Relaxed structures from a DFT study of Pt on Ti's site in TiO2 (I41/amd)

They can include metastable forms and reference structures, such as a clean host or a free molecule. Learned potentials proposed many of the starting structures, and made any amorphous part.

A periodic cell (O48PtTi23), relaxed in r2SCAN:
72
Lattice="0 0 9.58 -7.5551 7.5551 0 -9.4438 -1.8888 4.79" pbc="T T T"
Ti -3.804 2.835 1.155
Ti -7.557 6.593 1.239
O -5.678 2.83 1.595
O -9.457 6.592 1.618
O -7.55 2.841 3.185
O -3.779 2.84 3.167
O -11.338 6.606 3.189
O -7.558 6.611 3.199
Ti -5.669 -0.951 3.593
Ti -5.674 2.846 3.589
Ti -9.447 2.864 3.589
Ti -9.459 6.614 3.599
O -9.451 0.942 3.994
O -5.662 0.948 3.986
O -1.907 0.941 3.997
O -13.218 4.72 3.993
O -9.445 4.72 4.018
O -5.667 4.727 3.997
O -9.439 -0.998 5.607
O -5.656 -0.95 5.569
O -13.237 2.841 5.568
O -5.646 2.847 5.567
O -9.443 2.888 5.612
O -9.432 6.624 5.586
Pt -9.448 0.948 5.989
Ti -5.648 0.946 5.95
Ti -1.884 0.951 5.991
Ti -13.222 4.724 5.987
Ti -9.445 4.742 6.027
Ti -5.668 4.724 5.988
O -11.389 0.934 6.368
O -7.502 0.95 6.363
O -3.767 0.946 6.388
O -15.104 4.706 6.407
O -11.341 4.746 6.407
O -7.544 4.75 6.41
O -9.438 0.949 7.986
O -5.662 0.937 7.957
O -1.889 0.929 7.977
O -13.219 4.715 7.983
O -9.436 4.712 7.989
O -5.657 4.716 7.979
Ti -11.372 0.94 8.38
Ti -7.521 0.938 8.384
Ti -3.773 0.927 8.376
Ti -15.101 4.724 8.384
Ti -11.338 4.715 8.386
Ti -7.539 4.71 8.39
O -7.536 -0.949 8.789
O -11.338 2.832 8.79
O -7.53 2.834 8.788
O -3.77 2.827 8.776
O -11.325 6.602 8.786
O -7.548 6.607 8.806
O -11.328 0.948 10.361
O -7.573 0.942 10.358
O -3.805 0.933 10.357
O -15.111 4.727 10.373
O -11.341 4.721 10.373
O -7.566 4.713 10.378
Ti -7.549 -0.95 10.779
Ti -11.34 2.837 10.774
Ti -7.561 2.828 10.776
Ti -11.333 6.611 10.777
O -9.441 -0.928 11.195
O -5.67 -0.94 11.183
O -13.221 2.841 11.181
O -9.449 2.828 11.195
O -7.549 -0.957 12.766
O -11.333 2.84 12.766
Ti -9.441 -0.988 13.17
Ti -13.216 2.841 13.169

A periodic cell (O48PtTi23, charge +2, atomic moments summing to 1.8 μB), relaxed in r2SCAN:
72
Lattice="0 0 9.58 -7.5551 7.5551 0 -9.4438 -1.8888 4.79" pbc="T T T"
Ti -3.846 2.838 1.13
Ti -7.549 6.533 1.237
O -5.688 2.837 1.586
O -9.441 6.62 1.609
O -7.568 2.822 3.183
O -3.802 2.832 3.158
O -11.323 6.594 3.182
O -7.558 6.558 3.195
Ti -5.653 -0.957 3.589
Ti -5.714 2.848 3.592
Ti -9.469 2.855 3.557
Ti -9.448 6.607 3.584
O -9.446 0.945 4.043
O -5.64 0.948 3.983
O -1.844 0.945 3.988
O -13.213 4.722 3.992
O -9.448 4.689 4.049
O -5.66 4.723 3.995
O -5.657 -0.948 5.569
O -13.243 2.836 5.569
O -5.676 2.837 5.567
O -9.443 6.623 5.587
O -9.441 -0.924 5.667
O -9.444 2.809 5.666
Ti -5.597 0.94 5.924
Ti -1.87 0.967 5.985
Ti -13.221 4.721 5.983
Ti -5.672 4.72 5.983
Ti -9.448 4.802 6.03
Pt -9.442 0.941 6.053
O -11.371 0.945 6.371
O -7.514 0.947 6.374
O -3.756 0.946 6.38
O -15.11 4.739 6.396
O -11.332 4.715 6.396
O -7.558 4.729 6.402
O -9.445 0.941 7.959
O -5.642 0.935 7.954
O -1.878 0.943 7.973
O -13.221 4.713 7.977
O -5.675 4.726 7.975
O -9.441 4.754 7.988
Ti -7.419 0.937 8.415
Ti -3.732 0.931 8.385
Ti -11.469 0.95 8.415
Ti -15.103 4.716 8.377
Ti -11.341 4.726 8.38
Ti -7.552 4.725 8.378
O -7.58 -0.937 8.774
O -11.297 2.823 8.778
O -7.581 2.833 8.779
O -3.79 2.832 8.771
O -11.326 6.607 8.783
O -7.543 6.643 8.834
O -11.364 0.946 10.361
O -7.544 0.94 10.359
O -3.782 0.94 10.357
O -15.121 4.726 10.368
O -11.337 4.718 10.369
O -7.57 4.709 10.379
Ti -7.525 -0.97 10.777
Ti -7.57 2.81 10.773
Ti -11.359 2.855 10.776
Ti -11.327 6.613 10.77
O -9.433 -0.911 11.206
O -5.66 -0.937 11.174
O -13.229 2.842 11.173
O -9.455 2.816 11.202
O -7.543 -0.952 12.764
O -11.344 2.826 12.761
Ti -9.419 -0.964 13.141
Ti -13.234 2.848 13.165

A periodic cell (O48PtTi23, charge +4, atomic moments summing to 1.8 μB), relaxed in r2SCAN:
72
Lattice="0 0 9.58 -7.5551 7.5551 0 -9.4438 -1.8888 4.79" pbc="T T T"
Ti -3.896 2.844 1.14
Ti -7.545 6.493 1.255
O -5.702 2.841 1.594
O -9.434 6.643 1.607
O -3.783 2.837 3.14
O -7.579 2.754 3.2
O -7.556 6.539 3.199
O -11.318 6.601 3.184
Ti -9.473 2.963 3.534
Ti -5.641 -0.956 3.592
Ti -5.707 2.827 3.606
Ti -9.444 6.649 3.578
O -5.595 0.945 3.986
O -1.813 0.969 3.985
O -13.21 4.722 3.994
O -9.449 4.728 4.045
O -5.655 4.708 4
O -9.441 0.944 4.055
O -5.676 -0.943 5.582
O -13.225 2.831 5.581
O -5.705 2.823 5.579
O -9.456 6.645 5.589
O -9.448 -0.935 5.653
O -9.44 2.818 5.654
Ti -5.548 0.933 5.931
Pt -9.439 0.941 5.99
Ti -1.855 0.978 5.986
Ti -13.222 4.719 5.988
Ti -5.673 4.716 5.99
Ti -9.453 4.842 6.045
O -7.563 0.932 6.322
O -11.319 0.955 6.322
O -3.743 0.962 6.385
O -15.113 4.738 6.395
O -11.33 4.717 6.393
O -7.565 4.715 6.395
O -9.444 0.941 7.92
O -5.658 0.926 7.935
O -1.865 0.997 7.993
O -13.222 4.715 7.977
O -5.679 4.716 7.976
O -9.446 4.773 7.99
Ti -7.422 0.916 8.44
Ti -3.739 0.95 8.399
Ti -11.463 0.973 8.437
Ti -15.101 4.695 8.383
Ti -11.344 4.75 8.385
Ti -7.558 4.682 8.366
O -7.598 -0.946 8.772
O -11.279 2.833 8.778
O -7.608 2.809 8.773
O -3.83 2.832 8.775
O -11.329 6.623 8.789
O -7.541 6.602 8.83
O -7.553 0.93 10.357
O -11.351 0.956 10.357
O -3.764 0.955 10.371
O -15.119 4.719 10.375
O -11.342 4.726 10.376
O -7.565 4.688 10.378
Ti -7.516 -0.983 10.778
Ti -7.585 2.798 10.775
Ti -11.368 2.868 10.774
Ti -11.326 6.616 10.776
O -9.43 -0.954 11.2
O -5.663 -0.933 11.182
O -13.225 2.842 11.181
O -9.457 2.863 11.199
O -7.555 -0.903 12.784
O -11.331 2.772 12.784
Ti -9.421 -1.076 13.114
Ti -13.247 2.847 13.173

A periodic cell (O48PtTi23, charge -2), relaxed in r2SCAN:
72
Lattice="0 0 9.58 -7.5551 7.5551 0 -9.4438 -1.8888 4.79" pbc="T T T"
Ti -7.551 6.618 1.141
Ti -3.767 2.81 1.267
O -5.651 2.843 1.638
O -9.428 6.684 1.588
O -7.557 2.88 3.188
O -11.323 6.637 3.176
O -7.539 6.633 3.169
O -3.818 2.863 3.253
Ti -5.653 -0.954 3.584
Ti -5.684 2.819 3.624
Ti -9.426 6.588 3.599
Ti -9.44 2.734 3.654
O -9.416 4.76 3.942
O -5.714 0.928 4.013
O -1.864 0.974 4.01
O -13.209 4.709 4.007
O -5.668 4.727 4.007
O -9.425 -1.008 5.316
O -9.457 2.865 5.497
O -5.603 -0.965 5.564
O -13.189 2.817 5.614
O -5.73 2.816 5.61
O -9.493 6.603 5.562
Ti -9.441 4.64 5.939
Ti -5.691 0.906 6.034
Ti -1.91 0.912 5.962
Ti -13.212 4.71 5.989
Ti -5.648 4.714 5.997
O -3.8 0.946 6.377
O -15.108 4.744 6.375
O -11.327 4.716 6.402
O -7.554 4.751 6.388
O -11.395 0.699 6.525
O -7.499 0.698 6.525
Pt -9.444 0.425 6.6
O -1.899 0.891 7.921
O -5.626 0.999 8.012
O -9.449 4.604 7.983
O -5.646 4.722 7.973
O -13.234 4.779 7.96
O -9.443 1.458 8.348
Ti -3.77 0.953 8.38
Ti -15.113 4.722 8.382
Ti -11.321 4.71 8.381
Ti -7.564 4.732 8.363
Ti -11.322 0.973 8.457
Ti -7.564 0.988 8.461
O -7.567 6.555 8.726
O -7.552 -0.928 8.805
O -3.701 2.838 8.818
O -11.53 2.881 8.827
O -7.359 2.862 8.845
O -11.301 6.612 8.778
O -7.512 0.944 10.434
O -3.853 0.94 10.356
O -11.36 0.954 10.428
O -15.065 4.707 10.357
O -11.31 4.748 10.381
O -7.56 4.745 10.384
Ti -7.526 -0.953 10.765
Ti -11.299 2.853 10.801
Ti -7.557 2.867 10.8
Ti -11.31 6.621 10.767
O -9.433 -1.011 11.052
O -9.436 2.877 11.097
O -5.636 -0.964 11.171
O -13.224 2.821 11.202
O -7.525 -1.02 12.721
O -11.33 2.889 12.758
Ti -9.441 -0.879 13.031
O -9.436 0.924 13.148
Ti -13.212 2.812 13.18

A periodic cell (O48PtTi23, charge -1, atomic moments summing to 1 μB), relaxed in r2SCAN:
72
Lattice="0 0 9.58 -7.5551 7.5551 0 -9.4438 -1.8888 4.79" pbc="T T T"
Ti -3.802 2.827 1.178
Ti -7.555 6.581 1.207
O -5.693 2.822 1.61
O -9.455 6.588 1.604
O -7.569 2.844 3.189
O -3.812 2.846 3.204
O -11.34 6.621 3.184
O -7.554 6.622 3.194
Ti -5.665 -0.951 3.593
Ti -5.687 2.834 3.595
Ti -9.452 2.862 3.605
Ti -9.443 6.62 3.589
O -9.445 0.938 3.996
O -5.673 0.941 3.991
O -1.916 0.958 3.991
O -13.217 4.715 3.992
O -5.68 4.724 4
O -9.462 4.753 3.965
O -9.435 -1.07 5.564
O -5.653 -0.959 5.571
O -13.24 2.835 5.57
O -5.647 2.839 5.577
O -9.447 2.947 5.56
O -9.424 6.639 5.564
Pt -9.443 0.939 6.013
Ti -5.645 0.94 5.974
Ti -1.881 0.952 5.987
Ti -13.22 4.716 5.987
Ti -9.442 4.744 5.998
Ti -5.668 4.719 5.989
O -11.433 0.932 6.409
O -7.456 0.943 6.405
O -3.75 0.946 6.401
O -15.099 4.682 6.403
O -7.542 4.746 6.394
O -11.34 4.755 6.404
O -9.443 0.94 8.022
O -5.634 0.924 7.994
O -1.877 0.916 7.978
O -13.219 4.709 7.98
O -9.441 4.694 7.984
O -5.657 4.69 7.974
Ti -11.377 0.943 8.373
Ti -7.52 0.93 8.377
Ti -3.762 0.928 8.385
Ti -15.109 4.716 8.379
Ti -11.331 4.712 8.382
Ti -7.552 4.697 8.377
O -7.526 -0.96 8.787
O -11.346 2.836 8.789
O -7.523 2.813 8.783
O -3.761 2.825 8.781
O -11.31 6.598 8.789
O -7.535 6.572 8.756
O -11.341 0.949 10.37
O -7.561 0.928 10.366
O -3.808 0.927 10.366
O -15.11 4.718 10.372
O -11.34 4.716 10.373
O -7.577 4.68 10.355
Ti -7.55 -0.952 10.777
Ti -11.334 2.83 10.775
Ti -7.567 2.82 10.776
Ti -11.33 6.605 10.779
O -5.667 -0.954 11.182
O -9.434 -0.928 11.187
O -13.22 2.843 11.181
O -9.454 2.815 11.184
O -7.547 -0.966 12.763
O -11.339 2.836 12.762
Ti -9.437 -0.989 13.179
Ti -13.219 2.828 13.17

A periodic cell (O48PtTi23, charge +1, atomic moments summing to 0.9 μB), relaxed in r2SCAN:
72
Lattice="0 0 9.58 -7.5551 7.5551 0 -9.4438 -1.8888 4.79" pbc="T T T"
Ti -3.827 2.833 1.143
Ti -7.556 6.565 1.247
O -5.679 2.831 1.59
O -9.45 6.614 1.617
O -3.763 2.836 3.146
O -7.548 2.834 3.186
O -11.333 6.587 3.186
O -7.559 6.585 3.201
Ti -5.667 -0.955 3.59
Ti -5.668 2.848 3.585
Ti -9.447 2.868 3.573
Ti -9.46 6.613 3.599
O -9.445 0.945 3.991
O -5.638 0.948 3.98
O -1.898 0.938 3.999
O -13.214 4.721 3.996
O -9.441 4.708 4.037
O -5.651 4.723 3.998
O -9.443 -0.965 5.643
O -5.669 -0.947 5.571
O -13.229 2.835 5.57
O -5.663 2.838 5.567
O -9.45 2.852 5.642
O -9.433 6.621 5.595
Ti -5.616 0.945 5.937
Pt -9.441 0.943 6.002
Ti -1.878 0.953 5.988
Ti -13.221 4.721 5.987
Ti -5.668 4.721 5.989
Ti -9.443 4.768 6.04
O -11.357 0.938 6.333
O -7.528 0.953 6.331
O -3.765 0.948 6.381
O -15.108 4.721 6.403
O -11.334 4.734 6.403
O -7.549 4.729 6.41
O -5.681 0.934 7.941
O -9.444 0.945 7.996
O -1.895 0.933 7.976
O -13.221 4.713 7.978
O -9.441 4.733 7.995
O -5.664 4.731 7.978
Ti -11.368 0.946 8.4
Ti -7.523 0.938 8.401
Ti -3.777 0.929 8.373
Ti -15.1 4.721 8.385
Ti -11.344 4.719 8.388
Ti -7.54 4.719 8.391
O -7.541 -0.949 8.788
O -11.334 2.835 8.79
O -7.537 2.84 8.79
O -3.79 2.829 8.768
O -11.338 6.608 8.786
O -7.549 6.625 8.822
O -11.331 0.947 10.357
O -7.574 0.941 10.354
O -3.792 0.939 10.354
O -15.121 4.722 10.376
O -11.338 4.722 10.376
O -7.569 4.712 10.385
Ti -7.538 -0.961 10.778
Ti -11.347 2.847 10.776
Ti -7.564 2.824 10.776
Ti -11.332 6.612 10.775
O -9.44 -0.926 11.203
O -5.667 -0.931 11.18
O -13.222 2.835 11.179
O -9.448 2.832 11.2
O -7.55 -0.958 12.766
O -11.335 2.835 12.764
Ti -9.44 -0.98 13.156
Ti -13.219 2.844 13.166

A periodic cell (O48PtTi23, charge +3, atomic moments summing to 2.7 μB), relaxed in r2SCAN:
72
Lattice="0 0 9.58 -7.5551 7.5551 0 -9.4438 -1.8888 4.79" pbc="T T T"
Ti -3.871 2.844 1.139
Ti -7.545 6.506 1.253
O -5.697 2.838 1.597
O -9.44 6.627 1.61
O -7.579 2.757 3.202
O -3.79 2.839 3.154
O -11.324 6.611 3.186
O -7.559 6.555 3.196
Ti -9.471 2.962 3.543
Ti -5.644 -0.955 3.594
Ti -5.707 2.836 3.605
Ti -9.449 6.652 3.577
O -5.615 0.946 3.991
O -1.823 0.967 3.989
O -13.213 4.722 3.989
O -9.448 4.731 4.038
O -5.67 4.713 3.996
O -9.441 0.946 4.059
O -9.448 -0.946 5.63
O -5.658 -0.949 5.576
O -13.242 2.835 5.576
O -9.438 2.833 5.635
O -5.676 2.831 5.574
O -9.456 6.641 5.589
Ti -5.576 0.933 5.931
Pt -9.443 0.945 5.982
Ti -1.864 0.98 5.988
Ti -13.22 4.721 5.988
Ti -5.669 4.716 5.987
Ti -9.453 4.831 6.046
O -7.542 0.934 6.36
O -11.343 0.952 6.357
O -3.749 0.955 6.388
O -15.111 4.739 6.4
O -11.332 4.714 6.398
O -7.559 4.722 6.399
O -9.445 0.939 7.901
O -5.651 0.929 7.949
O -1.865 0.997 7.992
O -13.221 4.713 7.981
O -5.676 4.708 7.977
O -9.443 4.763 7.988
Ti -7.425 0.916 8.413
Ti -3.736 0.945 8.397
Ti -11.46 0.972 8.416
Ti -15.099 4.702 8.381
Ti -11.344 4.742 8.385
Ti -7.552 4.678 8.368
O -7.593 -0.945 8.777
O -11.28 2.831 8.781
O -7.6 2.81 8.778
O -3.812 2.832 8.779
O -11.318 6.619 8.787
O -7.539 6.598 8.822
O -7.563 0.931 10.354
O -3.784 0.947 10.366
O -11.343 0.955 10.358
O -15.112 4.72 10.373
O -11.346 4.724 10.372
O -7.56 4.692 10.379
Ti -7.525 -0.978 10.775
Ti -7.578 2.793 10.775
Ti -11.361 2.863 10.774
Ti -11.331 6.617 10.774
O -9.433 -0.962 11.199
O -5.668 -0.944 11.184
O -13.221 2.846 11.185
O -9.454 2.868 11.198
O -7.558 -0.895 12.786
O -11.329 2.772 12.785
Ti -9.418 -1.076 13.125
Ti -13.243 2.848 13.172

A periodic cell (O96PtTi47), relaxed in r2SCAN:
144
Lattice="0 -7.5551 9.58 0 7.5551 9.58 -11.3326 -7.5551 0" pbc="T T T"
O -3.781 -2.834 0.786
Ti -7.53 -4.724 1.165
Ti -0.001 -0.969 1.227
O -5.652 -4.72 1.604
O -1.899 -0.968 1.613
O -7.55 -4.722 3.173
O -3.775 -4.723 3.189
O -3.783 -0.948 3.187
O -0.001 -0.95 3.195
Ti -9.436 -8.5 3.594
Ti -9.414 -4.72 3.591
Ti -5.66 -4.722 3.592
Ti -1.899 -0.95 3.594
Ti -5.667 -0.944 3.593
O -9.431 -6.612 3.993
O -5.668 -6.609 3.998
O -5.668 -2.834 3.998
O -1.892 -2.838 4.006
O -1.901 0.939 3.993
O -9.448 -8.497 5.583
O -9.454 -4.719 5.567
O -5.669 -4.722 5.579
O -1.887 -4.725 5.589
O -5.668 -0.944 5.581
O -1.889 -0.948 5.583
O -1.884 2.83 5.567
Ti -9.442 -10.386 5.992
Ti -9.447 -6.61 5.982
Ti -5.669 -6.61 5.985
Ti -9.446 -2.828 5.982
Ti -5.67 -2.833 5.985
Ti -1.893 -2.837 5.991
Ti -1.889 0.94 5.981
O -7.558 -6.606 6.389
O -3.78 -6.611 6.39
O -7.558 -2.836 6.39
O -3.781 -2.832 6.392
O -0.002 -2.836 6.405
O -3.777 0.949 6.39
O -0.002 0.946 6.387
O -0.001 4.721 6.387
O -9.442 -10.377 7.978
O -9.447 -6.61 7.968
O -5.67 -6.613 7.971
O -1.893 -6.626 7.978
O -9.447 -2.836 7.969
O -5.67 -2.832 7.972
O -1.894 -2.82 7.978
O -5.665 0.942 7.972
O -1.888 0.945 7.968
O -1.888 4.718 7.969
Ti -7.553 -10.382 8.378
Ti -7.557 -6.611 8.379
Ti -3.781 -6.618 8.378
Ti -7.558 -2.838 8.38
Ti -3.783 -2.822 8.38
Ti -0.004 -2.802 8.379
Ti -7.552 0.933 8.38
Ti -3.777 0.948 8.38
Ti -0.001 0.949 8.376
Ti -0.001 4.714 8.375
O -7.556 -8.496 8.783
O -3.777 -8.504 8.783
O -7.558 -4.725 8.786
O -3.781 -4.72 8.776
O 0 -4.722 8.769
O -7.556 -0.953 8.783
O -3.778 -0.937 8.784
O 0 -0.94 8.795
O -3.774 2.835 8.787
O 0 2.832 8.782
O 0 6.605 8.794
O -7.532 -10.38 10.358
O 0.001 -6.669 10.392
O -7.556 -6.61 10.365
O -3.807 -6.619 10.358
O -7.556 -2.839 10.366
O -3.803 -2.822 10.36
O -0.002 -2.776 10.394
O -7.532 0.932 10.359
O -3.781 0.949 10.366
O -0.001 0.955 10.364
O -0.003 4.71 10.364
Ti -3.806 -4.721 10.744
Ti -7.553 -8.499 10.775
Ti -3.782 -8.501 10.775
Ti -7.564 -4.725 10.775
Pt -0.003 -4.721 10.775
Ti -7.553 -0.951 10.775
Ti -3.781 -0.938 10.775
Ti 0 -0.922 10.807
Ti -3.771 2.836 10.776
Ti -0.001 2.832 10.781
O -9.387 -12.276 11.157
O -9.435 -8.474 11.194
O -5.667 -8.499 11.186
O -9.447 -4.721 11.191
O -5.682 -4.722 11.184
O -1.949 -4.724 11.159
O -9.435 -0.971 11.194
O -5.667 -0.945 11.186
O -1.899 -0.919 11.194
O -1.887 2.833 11.191
O -7.551 -8.497 12.767
O -7.56 -4.723 12.769
O -3.784 -4.72 12.754
O 0.001 -4.723 12.779
O -7.551 -0.947 12.767
O -3.783 -0.943 12.767
O 0 -0.94 12.776
O -0.001 2.832 12.771
Ti -9.436 -8.494 13.175
Ti -9.447 -4.719 13.179
Ti -5.676 -4.721 13.172
Ti -1.923 -4.726 13.169
Ti -5.667 -0.944 13.172
Ti -1.898 -0.946 13.174
Ti -1.889 2.829 13.179
O -9.429 -10.382 13.575
O -9.44 -6.606 13.586
O -5.664 -6.609 13.578
O -9.44 -2.833 13.585
O -5.666 -2.834 13.578
O -1.902 -2.833 13.574
O -1.892 0.943 13.585
O -9.448 -8.496 15.164
O -9.45 -4.719 15.169
O -5.668 -4.722 15.16
O -5.668 -0.944 15.161
O -1.889 -0.947 15.163
Ti -9.442 -6.607 15.572
Ti -5.665 -6.61 15.565
Ti -5.666 -2.833 15.565
Ti -1.889 -2.835 15.562
Ti -1.893 0.941 15.571
O -7.555 -6.611 15.971
O -7.555 -2.832 15.97
O -3.777 -2.837 15.969
O -0.001 0.947 15.984
O -9.441 -6.623 17.558
O -5.665 -2.832 17.551
Ti -3.777 -2.833 17.959
Ti 0 0.91 17.959
O -7.55 -4.724 18.356

A periodic cell (O96PtTi47, charge +2, atomic moments summing to 1.8 μB), relaxed in r2SCAN:
144
Lattice="0 -7.5551 9.58 0 7.5551 9.58 -11.3326 -7.5551 0" pbc="T T T"
O -3.764 -2.831 0.788
Ti -7.48 -4.726 1.129
O -5.644 -4.721 1.594
O -1.89 -0.933 1.608
O -7.528 -4.723 3.168
O -3.766 -4.722 3.183
O -0.002 -0.981 3.199
O -3.778 -0.936 3.186
Ti -9.435 -8.502 3.594
Ti -9.304 -4.723 3.636
Ti -5.615 -4.724 3.604
Ti -1.9 -0.95 3.595
Ti -5.668 -0.945 3.593
O -9.482 -6.602 3.988
O -5.661 -6.611 3.996
O -5.661 -2.835 3.996
O -1.897 -2.837 4.005
O -1.852 0.951 3.989
O -9.444 -8.495 5.581
O -9.418 -4.722 5.579
O -5.663 -4.723 5.576
O -1.886 -4.725 5.588
O -5.668 -0.946 5.578
O -1.893 -0.943 5.581
O -1.919 2.831 5.579
Ti -9.425 -10.39 5.988
Ti -9.442 -6.624 5.997
Ti -5.674 -6.615 5.984
Ti -9.448 -2.824 5.992
Ti -5.678 -2.831 5.983
Ti -1.913 -2.836 5.986
Ti -5.656 0.94 5.983
Ti -1.886 0.933 5.993
O -7.561 -6.61 6.391
O -3.783 -6.616 6.389
O -7.562 -2.836 6.391
O -3.783 -2.83 6.39
O -0.002 -2.834 6.409
O -3.773 0.944 6.391
O -0.002 0.955 6.403
O -0.001 4.709 6.402
O -9.44 -10.39 7.977
O -9.45 -6.631 7.976
O -5.673 -6.612 7.971
O -1.895 -6.611 7.976
O -9.451 -2.816 7.976
O -5.673 -2.833 7.971
O -1.894 -2.835 7.977
O -5.662 0.943 7.971
O -1.884 0.927 7.976
O -1.884 4.739 7.976
Ti -0.003 -2.81 8.337
Ti -7.55 -10.374 8.375
Ti -7.552 -6.614 8.383
Ti -3.785 -6.627 8.375
Ti -7.555 -2.836 8.381
Ti -3.788 -2.815 8.375
Ti -7.548 0.925 8.375
Ti -3.781 0.946 8.38
Ti -0.001 0.945 8.371
Ti -0.001 4.721 8.371
O -7.55 -8.5 8.785
O -3.784 -8.501 8.785
O -7.571 -4.724 8.785
O -3.8 -4.721 8.772
O -0.001 -4.723 8.824
O -0.001 -0.974 8.835
O -7.551 -0.95 8.785
O -3.783 -0.941 8.785
O -3.764 2.834 8.785
O 0 2.832 8.793
O -0.001 6.639 8.835
O -7.547 -10.387 10.361
O -7.569 -6.615 10.368
O -3.79 -6.614 10.36
O -7.569 -2.836 10.368
O -3.791 -2.829 10.361
O -7.543 0.938 10.361
O -3.766 0.945 10.369
O -0.001 0.948 10.381
O -0.001 4.716 10.381
O -0.002 -6.592 10.458
O 0 -2.854 10.458
Ti -3.853 -4.72 10.709
Ti -7.551 -8.503 10.775
Ti -3.785 -8.499 10.774
Ti -7.581 -4.727 10.763
Pt -0.001 -4.723 10.835
Ti -7.549 -0.951 10.774
Ti -3.785 -0.94 10.774
Ti -0.001 -0.875 10.824
Ti -3.753 2.836 10.762
Ti -0.001 2.832 10.787
Ti -0.001 6.539 10.824
O -9.405 -12.28 11.165
O -9.445 -8.512 11.188
O -5.667 -8.501 11.183
O -9.454 -4.723 11.19
O -5.69 -4.724 11.174
O -1.93 -4.723 11.164
O -1.89 -0.958 11.187
O -9.445 -0.932 11.187
O -5.667 -0.946 11.183
O -1.88 2.832 11.19
O -3.805 -4.723 12.747
O -0.001 -4.722 12.747
O -7.557 -8.509 12.767
O -7.568 -4.724 12.763
O -3.778 -0.955 12.767
O -7.557 -0.936 12.767
O 0 -0.911 12.779
O -0.001 2.833 12.772
Ti -9.435 -8.494 13.175
Ti -9.453 -4.72 13.184
Ti -5.719 -4.722 13.183
Ti -2.03 -4.722 13.216
Ti -5.668 -0.945 13.173
Ti -1.901 -0.943 13.174
Ti -1.881 2.83 13.184
O -9.48 -10.396 13.569
O -9.438 -6.609 13.585
O -5.672 -6.611 13.576
O -9.437 -2.833 13.584
O -5.673 -2.835 13.576
O -1.852 -2.844 13.568
O -1.896 0.942 13.584
O -9.443 -8.503 15.161
O -9.449 -4.721 15.168
O -5.671 -4.723 15.156
O -1.892 -0.951 15.161
O -5.668 -0.946 15.158
Ti -9.422 -6.611 15.566
Ti -5.66 -2.832 15.564
Ti -1.892 -2.822 15.576
Ti -1.91 0.943 15.568
O -7.552 -6.616 15.97
O -7.552 -2.83 15.969
O -3.774 -2.835 15.971
O 0 0.943 15.989
O -9.441 -6.611 17.557
O -5.662 -2.833 17.551
Ti 0.001 0.92 17.916
Ti -3.783 -2.831 17.962
O -7.535 -4.724 18.352
